Relaxed structures: In5AlN6

Biaxial strain was applied to In5AlN6 in the (0001) plane. Positive strain is tensile. The atoms and the rest of the lattice relaxed, so that the only stress is the imposed one.

In5AlN6 (R3), relaxed in PBE (VASP):
{"group": "R3", "cell": {"a": 6.065, "c": 16.972}, "sites": [["Al", "3a", 0, 0, 0.8339], ["In", "3a", 0, 0, 0.1701], ["In", "3a", 0, 0, 0.4958], ["In", "9b", 0.0091, 0.675, 0.6671], ["N", "3a", 0, 0, 0.2985], ["N", "3a", 0, 0, 0.6224], ["N", "3a", 0, 0, 0.9484], ["N", "9b", 0.0056, 0.7008, 0.7966]]}

In5AlN6 (R3), -1.2% biaxial strain in the (0001) plane, relaxed in PBE (VASP):
{"group": "R3", "cell": {"a": 5.992, "c": 17.112}, "sites": [["Al", "3a", 0, 0, 0.1661], ["In", "3a", 0, 0, 0.5033], ["In", "3a", 0, 0, 0.829], ["In", "9b", 0.0016, 0.6585, 0.6655], ["N", "3a", 0, 0, 0.0527], ["N", "3a", 0, 0, 0.378], ["N", "3a", 0, 0, 0.7022], ["N", "9b", 0.0339, 0.6724, 0.8707]]}

In5AlN6 (R3), -2.4% biaxial strain in the (0001) plane, relaxed in PBE (VASP):
{"group": "R3", "cell": {"a": 5.92, "c": 17.251}, "sites": [["Al", "3a", 0, 0, 0.8338], ["In", "3a", 0, 0, 0.172], ["In", "3a", 0, 0, 0.4976], ["In", "9b", 0.0105, 0.6747, 0.6686], ["N", "3a", 0, 0, 0.2972], ["N", "3a", 0, 0, 0.6216], ["N", "3a", 0, 0, 0.9461], ["N", "9b", 0.0061, 0.7003, 0.7953]]}

In5AlN6 (R3), -3.6% biaxial strain in the (0001) plane, relaxed in PBE (VASP):
{"group": "R3", "cell": {"a": 5.847, "c": 17.389}, "sites": [["Al", "3a", 0, 0, 0.8337], ["In", "3a", 0, 0, 0.1731], ["In", "3a", 0, 0, 0.4985], ["In", "9b", 0.0115, 0.6747, 0.6694], ["N", "3a", 0, 0, 0.2967], ["N", "3a", 0, 0, 0.6211], ["N", "3a", 0, 0, 0.9448], ["N", "9b", 0.0065, 0.7, 0.7946]]}

In5AlN6 (R3), -3.6% biaxial strain in the (0001) plane, other dimensions held, relaxed in PBE (VASP):
{"group": "R3", "cell": {"a": 5.847, "c": 16.972}, "sites": [["Al", "3a", 0, 0, 0.8338], ["In", "3a", 0, 0, 0.1727], ["In", "3a", 0, 0, 0.4965], ["In", "9b", 0.012, 0.6758, 0.6687], ["N", "3a", 0, 0, 0.2982], ["N", "3a", 0, 0, 0.6208], ["N", "3a", 0, 0, 0.9458], ["N", "9b", 0.0072, 0.701, 0.7953]]}
